Relaxed structures: AlTaO4

The Al and Ta atoms of AlTaO4 were arranged in different patterns on the sites that they share. All patterns used one cell of 24 atoms with 8 of these sites, and the atoms and the lattice relaxed.

AlTaO4 (P1), Cm order with 62% unlike pairs, relaxed in r2SCAN:
24
Lattice="-3.5908 -0.1015 5.4372 3.5906 -0.1012 5.4359 -1.7953 7.6324 -0.1647" pbc="T T T"
O 0 1.552 2.104
O 0 5.075 2.554
Ta -0.001 3.32 2.992
O -1.795 0.006 3.188
O 1.796 0.007 3.187
O -1.796 2.906 3.878
O 1.795 2.906 3.878
Ta -3.591 6.415 4.324
Ta 0 6.415 4.323
O -1.795 5.736 4.766
O 1.795 5.736 4.766
O -3.591 4.069 5.018
O 0 4.069 5.017
Al -1.795 3.928 5.402
Al 1.795 3.928 5.401
O -1.796 0.009 5.848
O 1.795 0.009 5.848
O -1.795 3.061 6.944
O 1.796 3.061 6.943
Al -1.795 1.058 7.25
Al 1.795 1.058 7.249
O 0 1.45 7.541
O 0 4.973 7.991
Ta -0.001 3.219 8.428

AlTaO4 (P1), Cm order with 62% unlike pairs, relaxed in PBEsol:
24
Lattice="-3.5937 -0.116 5.439 3.5939 -0.1157 5.438 -1.7969 7.6358 -0.1852" pbc="T T T"
O -1.797 3.166 1.508
O 0 1.55 2.097
O 0 5.076 2.536
Ta 0 3.319 2.983
O -1.797 0.002 3.197
O 1.797 0.002 3.196
O -1.797 2.896 3.864
O 1.797 2.896 3.864
Ta -3.594 6.396 4.302
Ta 0 6.396 4.301
O -1.797 5.723 4.746
O 1.797 5.723 4.746
O -3.594 4.06 5.002
O 0 4.06 5.001
Al -1.797 3.919 5.396
Al 1.797 3.919 5.395
O -1.797 -0.025 5.859
O 1.797 -0.025 5.859
O -1.796 3.05 6.946
Al -1.797 1.039 7.257
Al 1.797 1.039 7.257
O 0 1.434 7.535
O 0 4.96 7.974
Ta 0 3.203 8.421

AlTaO4 (Cm), Cm order with 50% unlike pairs, relaxed in r2SCAN:
{"group": "Cm", "cell": {"a": 16.33, "b": 3.479, "c": 5.408, "beta": 97.9}, "sites": [["Al", "2a", 0.0849, 0.5, 0.152], ["Al", "2a", 0.2279, 0, 0.043], ["O", "2a", 0.0216, 0.5, 0.837], ["O", "2a", 0.1209, 0, 0.1003], ["O", "2a", 0.1499, 0.5, 0.4819], ["O", "2a", 0.237, 0.5, 0.119], ["O", "2a", 0.2644, 0, 0.7489], ["O", "2a", 0.307, 0, 0.3555], ["O", "2a", 0.3942, 0.5, 0.6399], ["O", "2a", 0.4918, 0, 0.3054], ["Ta", "2a", 0.2597, 0.5, 0.5036], ["Ta", "2a", 0.4408, 0, 0.5802]]}

AlTaO4 (started in Cm), Cm order with 50% unlike pairs, relaxed in PBEsol:
24
Lattice="-3.4817 -0.3766 5.392 3.4847 -0.3762 5.3931 -1.7418 8.1445 -0.555" pbc="T T T"
O 0 1.601 1.812
Ta 0.002 3.718 2.422
O 0.001 5.505 2.402
O -1.74 2.889 3.274
O -1.741 -0.128 3.719
O 1.742 -0.128 3.72
Al -3.482 6.441 4.103
Al 0.001 6.441 4.104
O -1.74 5.835 4.436
O 1.743 5.835 4.437
O -3.482 3.941 4.463
O 0.001 3.941 4.463
Al -1.74 4.068 4.871
Al 1.743 4.068 4.872
O -3.482 7.376 5.723
O 0.002 7.376 5.723
O -1.741 3.357 6.505
O 1.743 3.357 6.505
O 0.002 1.225 7.205
Ta -1.74 0.448 7.582
Ta 1.744 0.449 7.583
Ta 0.003 3.342 7.815
O 0.003 5.129 7.794
O -1.739 2.513 8.666
